Monoclinic TiNbN2O from first principles

This crystal was built from AlNbN2O (Cc; itself made from Si2N2O by substitution) by replacing Al by Ti.

We optimised the atoms and lattice with plane-wave PBEsol in VASP, keeping the symmetry. For comparison we relaxed it with the machine-learned potential MACE-MPA-0.

Computing times, on virtual CPUs of a shared server
Method | k-points | Work | Runs | Total CPU time
PBEsol (VASP) | 6×6×6 | 6 cells of 10 atoms, relaxed | 69 | 4.1 h
revTPSS (VASP) | 6×6×6 | 6 cells of 10 atoms, fixed geometry | 33 | 4.3 h
MACE-MPA-0 | n/a | 6 cells of 10 atoms, relaxed, some with phonons and elastic constants | 307 | 4.9 min
This crystal was computed as one of a series. A total includes any relaxation, mostly from another method's geometry, and further runs for band edges, spin states, other properties or references, whose cells and meshes can differ.

A machine-learned potential finds that this structure, once disturbed, distorts and gains at least 5 meV per atom. The density of states is a broadened average over interpolated bands, and can be 20% or more from the value at the Fermi level itself.

The crystal is monoclinic (Cc). Its primitive cell in JSON:
{"lattice_angstrom": [[4.9978, -3.1407, 0.0297], [4.9978, 3.1407, 0.0297], [-0.0642, 0.0, 5.5643]], "species": ["N", "N", "N", "N", "O", "O", "Ti", "Ti", "Nb", "Nb"], "fractional": [[0.1127, 0.3442, 0.6076], [0.8967, 0.6439, 0.1065], [0.3442, 0.1127, 0.1076], [0.6439, 0.8967, 0.6065], [0.819, 0.1828, 0.2453], [0.1828, 0.819, 0.7453], [0.0419, 0.3262, 0.2709], [0.3262, 0.0419, 0.7709], [0.9603, 0.6723, 0.7625], [0.6723, 0.9603, 0.2625]]}

Method | Formation energy (eV/atom) | Volume per atom (Å³) | Bulk modulus (GPa) | Density of states at E_F (states/eV per atom)
PBEsol | −1.593 | 17.47 | n/a | 0.54
MACE-MPA-0 | −1.576 | 18.23 | 74 | n/a

It has no band gap in PBEsol, and the states at the Fermi level are mainly Ti d and Nb d.

At 0 K, MACE-MPA-0 finds no imaginary vibration in a supercell of 80 atoms.